Relaxed structures from a DFT study of interstitial B in InP (F-43m)

They can include metastable forms and reference structures, such as a clean host or a free molecule. Learned potentials proposed many of the starting structures, and made any amorphous part.

A periodic cell (BIn27P27, atomic moments summing to 0.5 μB), relaxed in r2SCAN+rVV10:
55
Lattice="-8.8286 0 8.8286 0 8.8286 8.8286 -8.8286 8.8286 0" pbc="T T T"
P -8.081 9.342 2.136
In -2.899 0.092 2.909
In -5.884 3.017 2.912
In -8.829 5.957 2.919
In -5.762 8.719 3.031
P -10.254 10.433 4.345
P -4.398 4.458 4.394
P -7.329 7.301 4.504
In -5.863 0.094 5.84
In -2.93 2.97 5.849
In -8.82 8.921 5.813
In -8.821 3.02 5.857
In -5.867 5.864 5.921
In -11.764 5.965 5.858
P -10.287 7.449 7.302
P -4.416 7.404 7.329
P -13.243 10.377 7.334
P -7.352 10.36 7.328
P -10.307 13.295 7.313
P -7.361 4.441 7.367
In -0.135 8.691 8.656
In -11.778 3.007 8.817
In -5.896 2.983 8.836
In -14.717 5.938 8.801
In -3.006 5.87 8.781
In -8.823 5.98 8.772
In -11.755 8.913 8.776
In -5.88 8.894 8.796
In -8.825 11.846 8.784
P -10.32 4.523 10.239
P -13.205 7.399 10.237
B -16.082 10.742 10.229
P -7.352 7.424 10.27
P -10.294 10.37 10.264
P -4.414 10.361 10.277
P -13.271 13.287 10.284
P -7.359 13.306 10.271
P -10.417 16.124 10.253
In -8.754 3.168 11.684
In -5.851 5.995 11.747
In -8.826 8.906 11.733
In -11.769 11.848 11.727
In -11.768 5.947 11.76
P -10.301 7.433 13.214
P -13.25 10.373 13.211
P -7.359 10.368 13.212
P -10.306 13.296 13.223
P -16.139 13.362 13.243
P -13.205 16.283 13.216
In -8.845 5.952 14.677
In -11.787 8.891 14.689
In -14.721 11.845 14.7
P -16.146 16.226 16.114
P -10.301 10.364 16.161
P -13.228 13.301 16.158

A periodic cell (BIn27P27, charge +2, atomic moments summing to 0.5 μB), relaxed in r2SCAN+rVV10:
55
Lattice="-8.8286 0 8.8286 0 8.8286 8.8286 -8.8286 8.8286 0" pbc="T T T"
In -5.901 8.819 2.919
In -6.005 2.963 3.051
In -11.734 8.715 3.064
P -4.387 4.372 4.367
P -7.374 7.345 4.384
P -10.345 10.343 4.38
In -5.909 5.827 5.781
In -8.9 8.808 5.785
In -0.028 5.887 5.913
In -11.795 11.772 5.914
In -8.857 2.95 5.969
In -11.728 5.827 5.972
In -14.709 8.804 5.966
P -4.347 7.248 7.21
P -7.512 10.415 7.205
P -7.312 4.411 7.366
P -10.286 7.388 7.375
P -13.237 10.298 7.389
P -10.341 13.253 7.373
In -5.9 8.874 8.196
In -8.791 5.904 8.768
In -11.782 8.829 8.85
In -5.912 14.705 8.849
In -14.709 11.759 8.854
In -8.89 11.804 8.866
In -11.796 14.711 8.874
In -8.832 17.63 8.853
P -10.308 4.403 10.238
P -13.26 7.345 10.286
P -16.197 10.286 10.291
P -10.307 10.289 10.319
P -13.254 13.235 10.33
P -7.372 13.217 10.311
P -10.315 16.165 10.32
P -4.616 10.074 10.407
P -7.191 7.51 10.468
B -5.906 8.797 10.62
In -8.849 2.937 11.714
In -11.787 5.869 11.711
In -11.774 11.769 11.791
In -8.854 14.682 11.787
In -8.889 8.923 11.897
In -14.627 14.65 11.912
P -10.302 7.297 13.202
P -13.269 10.287 13.222
P -16.263 13.254 13.211
P -10.299 13.21 13.281
P -7.37 10.288 13.368
P -13.213 16.138 13.375
In -11.753 8.814 14.612
In -14.735 11.816 14.618
P -10.322 10.217 16.184
P -13.307 13.21 16.19
P -16.209 16.154 16.209
In -11.767 11.759 17.547

A periodic cell (BIn64P64, charge +2, atomic moments summing to 0.5 μB), relaxed in r2SCAN+rVV10:
129
Lattice="-11.7714 0 11.7714 0 11.7714 11.7714 -11.7714 11.7714 0" pbc="T T T"
In -14.714 11.771 2.959
P -4.383 4.376 4.342
P -10.336 10.332 4.344
P -7.359 7.356 4.36
P -13.238 13.253 4.402
In -5.891 5.825 5.751
In -8.892 8.82 5.754
In -2.942 2.942 5.876
In -8.831 2.952 5.884
In -11.753 5.87 5.885
In -0.003 5.882 5.878
In -14.705 8.826 5.898
In -17.652 11.773 5.898
In -11.779 11.776 5.873
P -4.314 7.252 7.181
P -7.478 10.416 7.178
P -7.306 4.42 7.331
P -10.287 7.397 7.332
P -10.307 13.245 7.343
P -13.255 16.192 7.35
P -13.234 10.306 7.353
P -16.174 13.248 7.354
In -5.868 8.867 8.177
In -8.793 5.912 8.723
In -11.779 8.835 8.821
In -14.71 11.772 8.824
In -8.861 11.802 8.849
In -17.646 14.702 8.826
In -11.78 14.719 8.815
In -14.703 17.644 8.853
P -10.245 4.46 10.259
P -13.238 7.355 10.279
P -16.182 10.298 10.282
P -10.297 10.293 10.298
P -19.125 13.241 10.282
P -13.238 13.244 10.288
P -7.351 13.24 10.292
P -16.188 16.184 10.304
P -10.302 16.177 10.283
P -13.239 19.128 10.297
P -4.603 10.091 10.411
P -7.182 7.517 10.45
B -5.896 8.808 10.586
In -8.822 2.944 11.736
In -11.765 5.889 11.733
In -14.712 8.83 11.746
In -17.651 11.77 11.747
In -11.776 11.784 11.769
In -14.698 14.706 11.771
In -8.842 14.716 11.766
In -11.763 17.637 11.768
In -8.891 8.923 11.896
In -5.982 11.825 11.879
In -17.562 17.585 11.904
In -14.645 20.501 11.889
P -13.226 4.395 13.186
P -10.302 7.331 13.24
P -16.182 7.351 13.207
P -19.132 10.301 13.208
P -13.24 10.295 13.218
P -16.187 13.242 13.22
P -10.293 13.235 13.244
P -4.39 13.235 13.231
P -22.088 13.259 13.19
P -19.154 16.176 13.247
P -13.236 16.178 13.245
P -7.354 16.179 13.214
P -10.3 19.127 13.216
P -13.24 22.094 13.239
P -7.369 10.315 13.346
P -16.152 19.098 13.348
In -14.702 5.871 14.646
In -20.613 11.782 14.646
In -11.773 2.944 14.69
In -17.657 8.828 14.658
In -11.762 8.841 14.688
In -14.703 11.779 14.679
In -17.64 14.721 14.692
In -11.764 14.707 14.711
In -5.899 14.7 14.683
In -8.837 17.643 14.675
In -20.601 17.658 14.734
In -11.78 20.581 14.687
In -8.859 11.804 14.781
In -14.665 17.612 14.784
In -17.647 20.593 14.777
P -13.208 7.321 16.114
P -16.189 10.299 16.136
P -19.167 13.278 16.115
P -10.312 10.285 16.203
P -13.243 13.231 16.175
P -7.342 13.256 16.205
P -22.085 16.178 16.176
P -16.189 16.163 16.206
P -10.289 16.184 16.174
P -19.133 19.116 16.203
P -13.218 19.134 16.208
P -16.17 22.077 16.204
In -14.658 8.826 17.522
In -17.66 11.834 17.523
In -20.608 14.72 17.646
In -11.773 11.777 17.652
In -14.695 14.704 17.653
In -17.654 17.65 17.667
In -20.601 20.596 17.668
P -13.245 10.245 19.094
P -16.231 13.235 19.094
P -10.292 13.237 19.122
P -19.136 16.176 19.121
P -13.237 16.182 19.127
P -22.078 19.117 19.122
P -16.183 19.125 19.124
P -19.124 22.067 19.124
In -14.709 11.77 20.459
In -8.821 11.766 20.587
In -17.663 14.727 20.591
In -11.758 14.715 20.582
In -20.602 17.653 20.591
In -14.713 17.658 20.586
In -23.526 20.591 20.595
In -17.654 20.598 20.592
P -13.283 13.195 22.027
P -16.184 16.18 22.05
P -19.129 19.122 22.052
P -22.07 22.068 22.053
In -11.772 11.765 23.505
In -14.718 14.708 23.503
In -17.659 17.655 23.516
In -20.598 20.594 23.517

A periodic cell (BIn27P27, charge +2, atomic moments summing to 0.5 μB), relaxed in r2SCAN+rVV10:
55
Lattice="-8.8286 0 8.8286 0 8.8286 8.8286 -8.8286 8.8286 0" pbc="T T T"
In -5.868 5.896 0.048
In -8.847 5.917 3.016
In -5.894 2.989 3.064
In -11.773 8.869 3.512
P -4.331 4.415 4.412
P -7.355 7.412 4.399
P -10.164 10.402 4.547
In -8.789 2.974 5.82
In -5.907 5.862 5.805
In -11.739 5.857 5.98
In -14.734 8.831 5.974
In -8.758 8.827 5.978
In -11.748 11.817 5.966
P -4.426 7.343 7.233
P -7.34 4.414 7.324
P -10.272 7.364 7.389
P -13.216 10.298 7.372
P -7.307 10.356 7.391
P -10.229 13.263 7.382
In -8.78 0.087 8.722
In -11.648 3.015 8.731
In -3.036 5.826 8.688
In -5.905 8.746 8.719
In -5.884 2.949 8.802
In -8.783 5.887 8.819
In -11.752 8.839 8.847
In -8.808 11.78 8.877
B -2.88 8.875 9.876
P -4.193 10.115 10.213
P -10.484 16.351 10.153
P -10.265 4.426 10.297
P -13.222 7.366 10.308
P -7.323 7.368 10.292
P -16.178 10.302 10.278
P -10.28 10.303 10.308
P -13.231 13.24 10.274
P -7.349 13.258 10.347
In -8.778 2.974 11.736
In -5.868 5.883 11.728
In -14.696 8.855 11.743
In -11.768 11.775 11.748
In -11.731 5.916 11.75
In -8.813 8.831 11.752
P -10.263 7.358 13.228
P -13.242 10.32 13.215
P -7.324 10.255 13.245
P -16.153 13.254 13.224
P -10.335 13.254 13.239
P -13.31 16.091 13.376
In -11.762 8.841 14.64
In -8.801 5.895 14.683
In -14.689 11.79 14.687
P -10.282 10.319 16.086
P -13.264 13.23 16.222
P -16.187 16.145 16.218

A periodic cell (BIn27P27, charge +2, atomic moments summing to 0.5 μB), relaxed in r2SCAN+rVV10:
55
Lattice="-8.8286 0 8.8286 0 8.8286 8.8286 -8.8286 8.8286 0" pbc="T T T"
In -5.905 2.974 2.985
In -8.831 5.88 2.954
In -2.962 5.902 2.951
In -11.675 8.83 2.989
P -4.411 4.428 4.431
P -7.35 7.355 4.412
P -10.254 10.352 4.441
In -8.915 8.739 5.83
In -5.891 0.027 5.897
In -8.851 2.964 5.887
In -2.95 2.958 5.893
In -5.915 5.88 5.88
P -10.403 7.329 7.308
P -4.299 7.265 7.291
P -13.245 10.318 7.348
P -10.249 13.229 7.32
P -7.37 4.422 7.359
P -7.419 10.087 7.554
In -8.945 5.841 8.731
In -5.898 2.945 8.809
In -11.702 2.978 8.838
In -14.717 5.913 8.842
In -17.635 8.838 8.826
In -11.81 8.827 8.811
In -5.384 8.855 8.825
In -11.672 14.685 8.835
B -7.921 8.905 8.908
In -8.88 11.84 8.911
P -7.508 7.553 10.124
P -13.244 13.259 10.244
P -10.279 4.438 10.344
P -13.24 7.36 10.307
P -16.172 10.305 10.292
P -10.351 10.302 10.284
P -7.336 13.251 10.315
P -10.264 16.191 10.304
P -4.296 10.387 10.413
In -14.637 14.749 11.736
In -14.728 8.825 11.751
In -17.611 11.781 11.759
In -11.82 11.787 11.76
In -8.933 8.93 11.863
P -13.24 10.258 13.237
P -10.323 13.229 13.224
P -16.157 13.277 13.216
P -13.248 16.24 13.226
P -10.288 7.33 13.252
P -7.362 10.316 13.26
In -14.588 11.848 14.637
In -11.714 8.844 14.701
In -17.612 14.74 14.719
In -11.837 14.673 14.658
P -10.286 10.303 16.198
P -13.242 13.234 16.235
P -16.164 16.197 16.191

A periodic cell (BIn27P27, charge +2, atomic moments summing to 0.5 μB), relaxed in r2SCAN+rVV10:
55
Lattice="-8.8286 0 8.8286 0 8.8286 8.8286 -8.8286 8.8286 0" pbc="T T T"
In -2.941 2.943 0.022
In -5.971 5.985 0.027
In -0.107 0.108 0.104
In -8.799 5.897 2.92
In -5.899 8.803 2.931
In -2.961 0.009 2.962
In -5.888 2.969 2.961
In -0.001 2.958 2.959
In -2.965 5.903 2.967
P -4.417 4.42 4.422
P -7.356 7.348 4.413
P -10.31 10.315 4.429
In -8.795 2.934 5.884
In -2.955 2.966 5.887
In -11.517 5.912 5.889
In -5.885 5.889 5.882
In -8.828 8.821 5.852
In -2.932 8.799 5.891
In -5.913 11.492 5.905
In -5.975 0.042 5.98
In -0.019 5.978 5.967
P -7.351 4.411 7.349
P -13.231 10.296 7.346
P -10.285 13.239 7.34
P -4.412 7.345 7.352
P -10.261 7.418 7.41
P -7.427 10.243 7.415
In -5.89 2.932 8.794
In -8.82 5.871 8.804
In -2.917 5.896 8.794
In -5.864 8.821 8.81
In -8.85 11.799 8.85
In -11.79 8.863 8.855
P -7.421 7.419 10.244
P -13.212 13.217 10.234
P -10.308 4.457 10.312
P -13.237 7.356 10.298
P -16.171 10.342 10.34
P -10.313 10.321 10.314
P -4.443 10.311 10.307
P -7.341 13.239 10.29
P -10.342 16.179 10.341
In -5.9 5.918 11.508
In -8.852 8.861 11.788
In -11.785 11.79 11.776
P -10.29 7.354 13.238
P -13.212 10.243 13.21
P -7.345 10.294 13.233
P -10.241 13.211 13.207
P -15.901 13.443 13.467
P -13.483 15.9 13.476
B -14.337 14.33 14.341
P -13.473 13.438 15.901
P -10.342 10.343 16.162
P -16.294 16.3 16.292

A periodic cell (BIn27P27, charge +3), relaxed in HSE06:
55
Lattice="-8.8286 0 8.8286 0 8.8286 8.8286 -8.8286 8.8286 0" pbc="T T T"
In -5.97 5.972 0.019
In -0.096 0.094 0.102
In -2.851 2.896 0.058
In -2.812 0.149 2.807
In -0.052 2.903 2.851
In -8.776 5.863 2.935
In -5.882 8.774 2.938
In -5.897 2.976 2.97
In -2.975 5.918 2.979
P -4.408 4.41 4.414
P -7.343 7.327 4.412
P -10.269 10.32 4.463
In -8.77 2.917 5.879
In -2.962 2.971 5.896
In -11.478 5.875 5.887
In -5.876 5.869 5.88
In -8.803 8.778 5.872
In -2.932 8.772 5.887
In -5.912 11.451 5.915
In -5.968 0.018 5.971
In -0.014 5.97 5.972
P -7.336 4.392 7.344
P -13.22 10.269 7.332
P -10.268 13.221 7.339
P -4.404 7.325 7.35
P -10.264 7.396 7.414
P -7.424 10.218 7.428
In -5.871 2.914 8.774
In -8.781 5.876 8.784
In -2.924 5.861 8.778
In -5.869 8.776 8.802
In -11.785 8.851 8.858
In -8.851 11.777 8.857
P -13.189 13.172 10.226
P -10.301 4.496 10.301
P -13.236 7.339 10.282
P -7.41 7.398 10.269
P -16.141 10.319 10.333
P -10.311 10.303 10.315
P -4.469 10.323 10.274
P -7.336 13.225 10.277
P -10.326 16.13 10.334
In -5.878 5.876 11.471
In -8.854 8.855 11.79
In -11.782 11.759 11.789
P -10.275 7.34 13.24
P -13.209 10.217 13.217
P -7.328 10.271 13.228
P -10.223 13.175 13.202
P -13.436 15.854 13.441
P -15.867 13.422 13.482
B -14.287 14.314 14.261
P -13.497 13.44 15.854
P -10.328 10.32 16.147
P -16.292 16.293 16.296

A periodic cell (BIn27P27, charge +2, net moment 1 μB), relaxed in HSE06:
55
Lattice="-8.8286 0 8.8286 0 8.8286 8.8286 -8.8286 8.8286 0" pbc="T T T"
In -5.786 5.794 0.037
In -8.837 8.834 0.04
In -2.833 2.83 0.113
In -5.884 2.974 2.928
In -2.975 5.878 2.933
In -11.74 8.831 2.943
In -8.809 5.885 2.966
In -5.879 8.812 2.969
In -8.825 11.756 2.951
P -4.422 4.413 4.415
P -7.349 7.35 4.426
P -10.287 10.289 4.45
In -5.882 0.252 5.894
In -8.848 2.975 5.889
In -2.965 2.951 5.871
In -5.886 5.886 5.888
In -0.271 5.877 5.906
In -8.807 8.813 5.897
In -2.976 8.847 5.892
In -11.738 5.796 5.988
In -5.797 11.753 5.982
P -7.361 4.415 7.351
P -10.305 7.363 7.355
P -4.421 7.357 7.354
P -13.193 10.329 7.413
P -7.361 10.309 7.352
P -10.351 13.18 7.411
In -5.907 2.952 8.81
In -8.843 5.878 8.8
In -2.962 5.9 8.814
In -5.881 8.846 8.801
In -8.808 11.759 8.849
In -11.749 8.812 8.856
P -7.396 7.39 10.245
P -10.259 4.427 10.345
P -13.25 7.362 10.299
P -16.153 10.289 10.318
P -10.294 10.298 10.31
P -4.428 10.254 10.346
P -13.194 13.18 10.252
P -7.362 13.254 10.294
P -10.294 16.15 10.312
In -5.87 5.876 11.507
In -8.83 8.827 11.774
In -11.756 11.759 11.795
P -10.36 7.392 13.207
P -13.255 10.311 13.244
P -7.399 10.356 13.204
P -10.311 13.256 13.241
P -15.969 13.523 13.466
P -13.523 15.946 13.46
B -15.098 15.1 14.336
P -15.973 15.946 15.909
P -10.257 10.253 16.173
P -13.121 13.123 16.31

A periodic cell (BIn27P27, charge +1), relaxed in HSE06:
55
Lattice="-8.8286 0 8.8286 0 8.8286 8.8286 -8.8286 8.8286 0" pbc="T T T"
In -2.957 5.78 2.926
In -5.909 8.741 2.915
In -8.853 11.693 2.915
P -4.418 4.351 4.406
P -7.374 7.29 4.399
P -10.308 10.229 4.397
In -5.921 5.806 5.85
In -8.841 8.766 5.865
In -11.791 11.69 5.852
In -5.906 11.724 5.879
In -3.132 8.932 6.033
In -8.717 14.531 5.994
P -10.306 7.289 7.336
P -7.369 10.233 7.336
P -10.341 13.167 7.345
P -7.365 4.342 7.352
P -4.456 7.256 7.353
P -13.24 10.234 7.356
In -8.859 5.81 8.798
In -11.784 8.741 8.806
In -5.901 8.775 8.812
In -14.723 11.701 8.816
In -8.826 11.724 8.8
In -11.773 14.666 8.834
In -8.839 17.588 8.827
In -2.97 11.743 8.859
In -5.855 14.637 8.855
P -10.307 4.349 10.292
P -13.232 7.283 10.304
P -7.355 7.26 10.267
P -16.192 10.23 10.288
P -4.427 10.23 10.288
P -10.338 10.262 10.259
P -13.253 13.179 10.278
P -7.363 13.173 10.29
P -10.307 16.122 10.298
In -8.664 8.952 11.583
In -5.853 11.747 11.747
In -11.775 11.741 11.764
In -8.835 14.649 11.755
In -14.697 14.663 11.765
In -11.784 17.599 11.758
B -10.498 7.046 13.049
P -13.283 10.255 13.195
P -7.294 10.294 13.236
P -16.194 13.171 13.199
P -10.302 13.181 13.235
P -13.241 16.12 13.237
P -9.537 8.121 14.006
In -8.841 11.719 14.703
In -11.779 14.647 14.705
In -14.701 17.591 14.709
P -10.316 10.289 16.239
P -13.251 13.175 16.175
P -16.129 16.113 16.235

A periodic cell (BIn27P27, net moment 1 μB), relaxed in HSE06:
55
Lattice="-8.8286 0 8.8286 0 8.8286 8.8286 -8.8286 8.8286 0" pbc="T T T"
In -2.711 0.225 2.81
In -5.928 2.948 2.998
In -0.055 2.964 2.963
In -2.998 5.909 2.984
In -5.949 8.843 2.975
P -4.465 4.428 4.457
P -7.407 7.36 4.452
P -10.306 10.374 4.519
In -8.806 2.891 5.925
In -5.944 5.896 5.933
In -8.857 8.831 5.931
In -2.994 8.841 5.923
In -5.95 11.758 5.92
In -3.033 2.969 5.963
In -11.689 5.805 6.004
In -0.107 5.884 5.966
P -7.398 4.409 7.403
P -10.343 7.39 7.421
P -4.462 7.362 7.398
P -13.333 10.28 7.378
P -7.399 10.298 7.423
P -10.395 13.246 7.45
In -8.811 0.032 8.79
In -2.992 11.807 8.833
In -8.873 5.887 8.862
In -3.034 5.907 8.926
In -5.923 8.819 8.878
In -11.848 8.864 8.871
In -14.742 11.779 8.879
In -8.889 11.776 8.878
In -5.956 14.734 8.875
P -10.234 16.207 10.23
P -10.363 4.43 10.332
P -13.301 7.365 10.337
P -7.435 7.376 10.332
P -16.239 10.313 10.332
P -10.375 10.318 10.349
P -4.45 10.326 10.322
P -7.399 13.232 10.345
P -13.361 13.269 10.386
In -8.893 8.858 11.812
In -11.844 11.809 11.819
In -8.88 14.717 11.81
In -6.093 5.885 11.888
P -12.284 15.604 12.51
P -10.351 7.365 13.285
P -13.302 10.3 13.282
P -7.364 10.262 13.28
P -16.32 13.198 13.34
P -10.262 13.161 13.301
B -13.739 16.118 13.401
In -14.754 17.571 14.732
P -10.345 10.313 16.211
P -13.319 13.265 16.204
P -16.242 16.171 16.209

A periodic cell (BIn27P27, charge -1), relaxed in HSE06:
55
Lattice="-8.8286 0 8.8286 0 8.8286 8.8286 -8.8286 8.8286 0" pbc="T T T"
In -0.221 2.82 2.901
In -8.834 5.914 2.944
In -2.959 5.894 2.971
P -4.399 4.375 4.429
P -7.325 7.34 4.412
P -10.331 10.195 4.495
In -11.744 5.852 5.913
In -5.856 5.893 5.869
In -8.786 8.745 5.933
In -11.743 11.779 5.913
In -8.802 14.746 5.968
P -7.361 4.386 7.259
P -13.16 10.196 7.327
P -10.234 7.255 7.423
P -4.384 7.337 7.368
P -7.346 10.275 7.366
P -10.266 13.237 7.393
In -5.926 2.819 8.608
In -14.713 5.913 8.822
In -5.876 8.804 8.824
In -8.806 11.748 8.85
In -2.99 11.756 8.774
In -8.748 5.744 8.906
In -11.723 8.745 8.872
In -11.691 14.745 8.86
In -17.447 9.167 9.041
P -10.396 4.389 10.293
P -13.245 7.34 10.332
P -7.354 7.345 10.305
P -10.289 10.275 10.311
P -4.413 10.274 10.307
P -13.232 13.21 10.253
P -7.347 13.244 10.31
P -10.203 16.279 10.269
B -16.035 10.395 10.453
P -15.481 12.137 11.005
In -14.828 8.902 11.657
In -5.874 5.917 11.788
In -8.833 8.804 11.783
In -11.815 11.747 11.758
In -5.887 11.757 11.771
In -11.771 17.613 11.76
P -13.259 10.246 13.225
P -7.35 10.273 13.245
P -10.323 13.238 13.199
P -10.292 7.338 13.274
P -16.239 13.212 13.257
P -13.213 16.158 13.272
In -11.771 8.843 14.717
In -14.728 11.747 14.667
In -8.883 11.754 14.669
In -14.725 17.613 14.716
P -10.283 10.286 16.205
P -13.288 13.238 16.16
P -16.217 16.279 16.283

A periodic cell (BIn27P27, charge -3), relaxed in HSE06:
55
Lattice="-8.8286 0 8.8286 0 8.8286 8.8286 -8.8286 8.8286 0" pbc="T T T"
In -8.838 5.922 2.943
In -3.019 5.92 2.919
In -9.081 11.42 3.193
P -7.38 7.499 4.308
P -4.417 4.379 4.384
P -10.548 10.042 4.664
In -5.824 6.077 5.642
In -8.769 2.943 5.828
In -5.943 11.744 5.907
In -8.899 8.631 6.017
In -11.845 11.752 5.951
In -8.816 14.754 5.967
P -7.205 4.541 7.007
P -4.345 7.404 7.28
P -13.208 10.121 7.334
P -7.374 10.183 7.382
P -10.278 13.209 7.357
P -10.198 7.039 7.543
In -5.415 3.313 8.37
In -14.728 5.926 8.835
In -2.693 6.094 8.756
In -11.712 8.661 8.832
In -5.911 8.688 8.847
In -8.82 11.716 8.831
In -2.978 11.738 8.877
In -8.619 5.317 9.037
In -17.475 9.184 9.063
P -7.098 3.344 10.091
P -12.896 13.407 10.148
P -7.354 7.176 10.304
P -10.274 10.203 10.293
P -4.448 10.182 10.313
P -7.367 13.227 10.304
P -10.19 16.342 10.314
P -13.348 7.441 10.362
P -10.444 4.272 10.504
B -16.477 10.469 10.598
In -14.952 9.164 11.588
In -14.904 14.174 11.596
In -8.801 8.695 11.739
In -11.73 11.782 11.7
In -5.898 11.716 11.756
In -11.903 17.466 11.837
P -7.349 10.196 13.215
P -13.266 10.362 13.181
P -10.291 13.239 13.228
P -13.41 15.882 13.163
P -10.33 7.341 13.268
P -16.399 13.117 13.385
In -11.742 8.968 14.671
In -11.792 14.691 14.749
In -14.718 17.498 14.667
P -10.249 10.358 16.201
P -13.289 13.195 16.226
P -16.254 16.276 16.293

A periodic cell (BIn27P27, charge -2, net moment 1 μB), relaxed in HSE06:
55
Lattice="-8.8286 0 8.8286 0 8.8286 8.8286 -8.8286 8.8286 0" pbc="T T T"
In -8.84 5.901 2.953
In -9.079 11.434 3.164
P -7.384 7.452 4.347
P -4.416 4.405 4.393
P -10.527 10.071 4.646
In -5.844 6.042 5.717
In -8.781 2.927 5.868
In -2.981 2.953 5.92
In -5.928 11.752 5.878
In -8.888 8.666 6.004
P -7.219 4.498 7.115
P -4.361 7.402 7.301
P -13.145 10.117 7.279
P -7.375 10.224 7.366
P -10.281 13.235 7.358
P -10.222 7.092 7.506
In -5.391 3.209 8.381
In -14.728 5.916 8.833
In -2.768 6.054 8.78
In -11.705 8.687 8.843
In -5.895 8.753 8.83
In -8.822 11.74 8.827
In -2.958 11.748 8.86
In -8.662 5.48 9
In -17.524 9.074 9.051
P -7.11 3.16 10.054
P -12.983 13.361 10.187
P -7.348 7.245 10.299
P -13.33 7.429 10.34
P -10.277 10.236 10.293
P -4.432 10.22 10.318
P -7.367 13.23 10.307
P -10.234 16.284 10.329
P -10.385 4.295 10.462
B -16.531 10.348 10.608
In -14.957 9.076 11.605
In -14.855 14.353 11.639
In -11.826 5.921 11.74
In -11.748 11.762 11.732
In -8.814 8.743 11.756
In -5.889 11.74 11.762
In -11.89 17.503 11.832
P -7.346 10.232 13.221
P -13.283 10.32 13.177
P -10.285 13.213 13.24
P -13.372 15.942 13.198
P -10.323 7.346 13.258
P -16.354 13.127 13.3
In -11.751 8.938 14.675
In -11.784 14.668 14.744
In -14.728 17.53 14.67
In -17.632 14.745 14.755
P -10.256 10.321 16.213
P -13.287 13.198 16.217
P -16.239 16.255 16.269

A periodic cell (BIn27P27, charge +3), relaxed in DD-RSH-CAM:
55
Lattice="-8.8286 0 8.8286 0 8.8286 8.8286 -8.8286 8.8286 0" pbc="T T T"
In -5.968 5.971 0.015
In -0.102 0.098 0.107
In -2.862 2.908 0.051
In -2.824 0.142 2.819
In -8.774 5.863 2.933
In -5.882 8.773 2.937
In -5.895 2.975 2.969
In -2.975 5.917 2.979
P -4.408 4.41 4.414
P -7.343 7.326 4.412
P -10.268 10.321 4.462
In -8.769 2.914 5.879
In -2.961 2.97 5.894
In -11.475 5.874 5.888
In -5.876 5.869 5.88
In -8.803 8.777 5.87
In -2.93 8.771 5.888
In -5.913 11.448 5.916
In -5.965 0.013 5.968
In -0.01 5.968 5.97
P -7.335 4.391 7.344
P -4.404 7.324 7.35
P -13.219 10.267 7.328
P -10.266 13.22 7.335
P -10.264 7.4 7.418
P -7.428 10.216 7.432
In -5.871 2.911 8.772
In -8.781 5.875 8.784
In -2.922 5.861 8.777
In -5.867 8.776 8.802
In -11.787 8.853 8.86
In -8.852 11.778 8.859
P -13.188 13.171 10.223
P -10.301 4.496 10.301
P -13.236 7.337 10.281
P -7.414 7.402 10.269
P -16.142 10.323 10.338
P -10.313 10.306 10.317
P -4.468 10.324 10.273
P -7.332 13.224 10.275
P -10.331 16.13 10.339
In -5.879 5.876 11.468
In -8.874 2.914 11.689
In -8.856 8.857 11.791
In -11.784 11.761 11.791
P -10.274 7.338 13.24
P -13.208 10.215 13.217
P -7.325 10.269 13.227
P -10.22 13.174 13.2
P -13.432 15.852 13.438
P -15.863 13.419 13.48
B -14.284 14.313 14.258
P -13.495 13.438 15.851
P -10.332 10.324 16.148
P -16.295 16.297 16.299

A periodic cell (BIn27P27, charge +2, net moment 1 μB), relaxed in DD-RSH-CAM:
55
Lattice="-8.8286 0 8.8286 0 8.8286 8.8286 -8.8286 8.8286 0" pbc="T T T"
In -5.788 5.795 0.035
In -8.827 8.825 0.034
In -2.828 2.824 0.117
In -5.884 2.975 2.926
In -2.976 5.877 2.931
In -8.809 5.888 2.965
In -11.745 8.822 2.952
In -5.881 8.813 2.969
In -8.816 11.761 2.96
P -4.423 4.414 4.414
P -7.349 7.35 4.426
P -10.287 10.29 4.447
In -5.882 0.255 5.894
In -8.849 2.976 5.889
In -2.965 2.95 5.869
In -5.886 5.886 5.889
In -0.273 5.876 5.906
In -8.808 8.813 5.895
In -2.977 8.849 5.892
In -11.741 5.798 5.987
In -5.798 11.756 5.981
P -7.361 10.31 7.35
P -7.362 4.415 7.351
P -10.306 7.364 7.353
P -4.421 7.358 7.354
P -13.19 10.33 7.416
P -10.353 13.177 7.414
In -5.909 2.951 8.81
In -8.844 5.877 8.799
In -2.961 5.901 8.815
In -5.881 8.847 8.8
In -8.807 11.758 8.85
In -11.748 8.81 8.857
P -7.397 7.391 10.242
P -10.255 4.426 10.349
P -13.252 7.364 10.299
P -16.157 10.289 10.318
P -10.293 10.298 10.312
P -13.192 13.177 10.25
P -7.362 13.257 10.294
P -10.294 16.153 10.311
P -4.427 10.25 10.35
In -5.87 5.874 11.504
In -8.829 8.826 11.775
In -11.755 11.758 11.797
P -10.363 7.393 13.206
P -13.257 10.312 13.243
P -7.401 10.359 13.203
P -10.312 13.259 13.24
P -15.97 13.525 13.465
P -13.525 15.949 13.458
B -15.098 15.101 14.335
P -15.976 15.948 15.907
P -10.253 10.249 16.174
P -13.118 13.121 16.314
